Relaxed structures: Ti2MoAl

The outermost plane of Ti on both faces of a (110) film of Ti2MoAl was replaced by Nb, Ta or W. The film has 24 atoms in its cell. They relaxed, at the in-plane lattice that an earlier step gave it.

A (110) film of Ti2MoAl, about 14 Å thick, relaxed in PBEsol (VASP):
24
Lattice="6.0412 0 0 0 4.5559 0 0 0 24.3899" pbc="T T F"
Al 3.021 0 6.43
Mo 0 0 6.576
Ti 1.393 2.278 6.58
Ti 4.648 2.278 6.58
Ti 1.424 0 8.759
Ti 4.617 0 8.759
Mo 0 2.278 8.791
Al 3.021 2.278 8.812
Al 3.021 0 11.035
Mo 0 0 11.052
Ti 1.422 2.278 11.074
Ti 4.62 2.278 11.074
Ti 1.422 0 13.316
Ti 4.62 0 13.316
Mo 0 2.278 13.338
Al 3.021 2.278 13.355
Mo 0 0 15.599
Al 3.021 0 15.578
Ti 1.424 2.278 15.631
Ti 4.617 2.278 15.631
Ti 1.393 0 17.81
Ti 4.648 0 17.81
Mo 0 2.278 17.814
Al 3.021 2.278 17.96

A (110) film of Ti2MoAl, about 14 Å thick, relaxed in LDA+SOC (our DFT code):
24
Lattice="6.0412 0 0 0 4.5559 0 0 0 24.3899" pbc="T T F"
Al 3.021 0 6.54
Mo 0 0 6.68
Ti 1.377 2.278 6.678
Ti 4.664 2.278 6.678
Ti 1.42 0 8.819
Ti 4.621 0 8.819
Mo 0 2.278 8.85
Al 3.021 2.278 8.866
Mo 0 0 11.073
Al 3.021 0 11.056
Ti 1.417 2.278 11.094
Ti 4.624 2.278 11.094
Ti 1.417 0 13.296
Ti 4.624 0 13.296
Mo 0 2.278 13.317
Al 3.021 2.278 13.334
Mo 0 0 15.54
Al 3.021 0 15.524
Ti 1.42 2.278 15.57
Ti 4.621 2.278 15.57
Ti 1.377 0 17.712
Ti 4.664 0 17.712
Mo 0 2.278 17.71
Al 3.021 2.278 17.85

A (110) film of Ti2MoAl, about 14 Å thick, relaxed in r2SCAN (our DFT code):
24
Lattice="6.0412 0 0 0 4.5559 0 0 0 24.3899" pbc="T T F"
Al 3.021 0 6.304
Mo 0 0 6.437
Ti 1.424 2.278 6.536
Ti 4.617 2.278 6.536
Ti 1.427 0 8.696
Ti 4.614 0 8.696
Mo 0 2.278 8.733
Al 3.021 2.278 8.797
Mo 0 0 11.026
Al 3.021 0 11.001
Ti 1.425 2.278 11.069
Ti 4.616 2.278 11.069
Ti 1.425 0 13.321
Ti 4.616 0 13.321
Mo 0 2.278 13.364
Al 3.021 2.278 13.389
Al 3.021 0 15.593
Mo 0 0 15.657
Ti 1.427 2.278 15.694
Ti 4.614 2.278 15.694
Ti 1.424 0 17.854
Ti 4.617 0 17.854
Mo 0 2.278 17.953
Al 3.021 2.278 18.086

A (110) film of Ti2MoAl, about 14 Å thick, with Nb for the outermost Ti, relaxed in PBEsol (VASP):
24
Lattice="6.0412 0 0 0 4.5559 0 0 0 24.5246" pbc="T T F"
Al 3.021 0 6.283
Mo 0 0 6.587
Nb 1.448 2.278 6.67
Nb 4.593 2.278 6.67
Ti 1.438 0 8.8
Ti 4.603 0 8.8
Mo 0 2.278 8.859
Al 3.021 2.278 8.931
Mo 0 0 11.111
Al 3.021 0 11.09
Ti 1.413 2.278 11.161
Ti 4.628 2.278 11.161
Ti 1.413 0 13.363
Ti 4.628 0 13.363
Mo 0 2.278 13.413
Al 3.021 2.278 13.435
Al 3.021 0 15.594
Mo 0 0 15.666
Ti 1.438 2.278 15.724
Ti 4.603 2.278 15.724
Nb 1.448 0 17.855
Nb 4.593 0 17.855
Mo 0 2.278 17.937
Al 3.021 2.278 18.242

A (110) film of Ti2MoAl, about 14 Å thick, with Nb for the outermost Ti, relaxed in LDA+SOC (our DFT code):
24
Lattice="6.0412 0 0 0 4.5559 0 0 0 24.5246" pbc="T T F"
Al 3.021 0 6.42
Mo 0 0 6.687
Nb 1.431 2.278 6.755
Nb 4.61 2.278 6.755
Ti 1.433 0 8.863
Ti 4.609 0 8.863
Mo 0 2.278 8.918
Al 3.021 2.278 8.98
Mo 0 0 11.131
Al 3.021 0 11.112
Ti 1.408 2.278 11.179
Ti 4.633 2.278 11.179
Ti 1.408 0 13.345
Ti 4.633 0 13.345
Mo 0 2.278 13.393
Al 3.021 2.278 13.412
Al 3.021 0 15.544
Mo 0 0 15.606
Ti 1.433 2.278 15.662
Ti 4.609 2.278 15.662
Nb 1.431 0 17.77
Nb 4.61 0 17.77
Mo 0 2.278 17.838
Al 3.021 2.278 18.105

A (110) film of Ti2MoAl, about 14 Å thick, with Nb for the outermost Ti, relaxed in r2SCAN (our DFT code):
24
Lattice="6.0412 0 0 0 4.5559 0 0 0 24.5246" pbc="T T F"
Al 3.021 0 6.184
Mo 0 0 6.501
Nb 1.466 2.278 6.598
Nb 4.575 2.278 6.598
Ti 1.441 0 8.754
Ti 4.6 0 8.754
Mo 0 2.278 8.808
Al 3.021 2.278 8.895
Mo 0 0 11.096
Al 3.021 0 11.07
Ti 1.419 2.278 11.148
Ti 4.623 2.278 11.148
Ti 1.419 0 13.377
Ti 4.623 0 13.377
Mo 0 2.278 13.429
Al 3.021 2.278 13.455
Al 3.021 0 15.63
Mo 0 0 15.717
Ti 1.441 2.278 15.771
Ti 4.6 2.278 15.771
Nb 1.466 0 17.926
Nb 4.575 0 17.926
Mo 0 2.278 18.024
Al 3.021 2.278 18.34

A (110) film of Ti2MoAl, about 14 Å thick, with Ta for the outermost Ti, relaxed in PBEsol (VASP):
24
Lattice="6.0412 0 0 0 4.5559 0 0 0 24.5246" pbc="T T F"
Al 3.021 0 6.172
Mo 0 0 6.544
Ta 1.482 2.278 6.685
Ta 4.559 2.278 6.685
Ti 1.439 0 8.768
Ti 4.603 0 8.768
Mo 0 2.278 8.854
Al 3.021 2.278 8.963
Mo 0 0 11.102
Al 3.021 0 11.065
Ti 1.413 2.278 11.175
Ti 4.628 2.278 11.175
Ti 1.413 0 13.35
Ti 4.628 0 13.35
Mo 0 2.278 13.423
Al 3.021 2.278 13.459
Al 3.021 0 15.561
Mo 0 0 15.671
Ti 1.439 2.278 15.757
Ti 4.603 2.278 15.757
Ta 1.482 0 17.84
Ta 4.559 0 17.84
Mo 0 2.278 17.981
Al 3.021 2.278 18.353

A (110) film of Ti2MoAl, about 14 Å thick, with Ta for the outermost Ti, relaxed in LDA+SOC (our DFT code):
24
Lattice="6.0412 0 0 0 4.5559 0 0 0 24.5246" pbc="T T F"
Al 3.021 0 6.31
Mo 0 0 6.646
Ta 1.47 2.278 6.773
Ta 4.571 2.278 6.773
Ti 1.433 0 8.832
Ti 4.609 0 8.832
Mo 0 2.278 8.915
Al 3.021 2.278 9.013
Mo 0 0 11.123
Al 3.021 0 11.088
Ti 1.409 2.278 11.194
Ti 4.632 2.278 11.194
Ti 1.409 0 13.331
Ti 4.632 0 13.331
Mo 0 2.278 13.402
Al 3.021 2.278 13.436
Al 3.021 0 15.511
Mo 0 0 15.609
Ti 1.433 2.278 15.693
Ti 4.609 2.278 15.693
Ta 1.47 0 17.751
Ta 4.571 0 17.751
Mo 0 2.278 17.879
Al 3.021 2.278 18.214

A (110) film of Ti2MoAl, about 14 Å thick, with Ta for the outermost Ti, relaxed in r2SCAN (our DFT code):
24
Lattice="6.0412 0 0 0 4.5559 0 0 0 24.5246" pbc="T T F"
Al 3.021 0 6.09
Mo 0 0 6.464
Ta 1.495 2.278 6.623
Ta 4.546 2.278 6.623
Ti 1.443 0 8.725
Ti 4.598 0 8.725
Mo 0 2.278 8.805
Al 3.021 2.278 8.926
Al 3.021 0 11.046
Mo 0 0 11.087
Ti 1.419 2.278 11.162
Ti 4.622 2.278 11.162
Ti 1.419 0 13.363
Ti 4.622 0 13.363
Mo 0 2.278 13.437
Al 3.021 2.278 13.478
Al 3.021 0 15.599
Mo 0 0 15.719
Ti 1.443 2.278 15.8
Ti 4.598 2.278 15.8
Ta 1.495 0 17.902
Ta 4.546 0 17.902
Mo 0 2.278 18.061
Al 3.021 2.278 18.435

A (110) film of Ti2MoAl, about 14 Å thick, with W for the outermost Ti, relaxed in PBEsol (VASP):
24
Lattice="6.0412 0 0 0 4.5559 0 0 0 24.5246" pbc="T T F"
Al 3.021 0 6.235
Mo 0 0 6.579
W 1.481 2.278 6.801
W 4.56 2.278 6.801
Ti 1.452 0 8.75
Ti 4.59 0 8.75
Mo 0 2.278 8.871
Al 3.021 2.278 8.985
Mo 0 0 11.1
Al 3.021 0 11.051
Ti 1.414 2.278 11.19
Ti 4.627 2.278 11.19
Ti 1.414 0 13.335
Ti 4.627 0 13.335
Mo 0 2.278 13.424
Al 3.021 2.278 13.474
Al 3.021 0 15.54
Mo 0 0 15.654
Ti 1.452 2.278 15.774
Ti 4.59 2.278 15.774
W 1.481 0 17.723
W 4.56 0 17.723
Mo 0 2.278 17.946
Al 3.021 2.278 18.289

A (110) film of Ti2MoAl, about 14 Å thick, with W for the outermost Ti, relaxed in LDA+SOC (our DFT code):
24
Lattice="6.0412 0 0 0 4.5559 0 0 0 24.5246" pbc="T T F"
Al 3.021 0 6.35
Mo 0 0 6.669
W 1.465 2.278 6.882
W 4.576 2.278 6.882
Ti 1.446 0 8.812
Ti 4.595 0 8.812
Mo 0 2.278 8.932
Al 3.021 2.278 9.03
Mo 0 0 11.119
Al 3.021 0 11.073
Ti 1.41 2.278 11.209
Ti 4.632 2.278 11.209
Ti 1.41 0 13.316
Ti 4.632 0 13.316
Mo 0 2.278 13.406
Al 3.021 2.278 13.452
Al 3.021 0 15.495
Mo 0 0 15.593
Ti 1.446 2.278 15.713
Ti 4.595 2.278 15.713
W 1.465 0 17.642
W 4.576 0 17.642
Mo 0 2.278 17.855
Al 3.021 2.278 18.175

A (110) film of Ti2MoAl, about 14 Å thick, with W for the outermost Ti, relaxed in r2SCAN (our DFT code):
24
Lattice="6.0412 0 0 0 4.5559 0 0 0 24.5246" pbc="T T F"
Al 3.021 0 6.16
Mo 0 0 6.505
W 1.501 2.278 6.747
W 4.54 2.278 6.747
Ti 1.454 0 8.702
Ti 4.587 0 8.702
Mo 0 2.278 8.818
Al 3.021 2.278 8.957
Al 3.021 0 11.025
Mo 0 0 11.085
Ti 1.42 2.278 11.178
Ti 4.622 2.278 11.178
Ti 1.42 0 13.346
Ti 4.622 0 13.346
Mo 0 2.278 13.439
Al 3.021 2.278 13.5
Al 3.021 0 15.568
Mo 0 0 15.707
Ti 1.454 2.278 15.823
Ti 4.587 2.278 15.823
W 1.501 0 17.777
W 4.54 0 17.777
Mo 0 2.278 18.019
Al 3.021 2.278 18.365
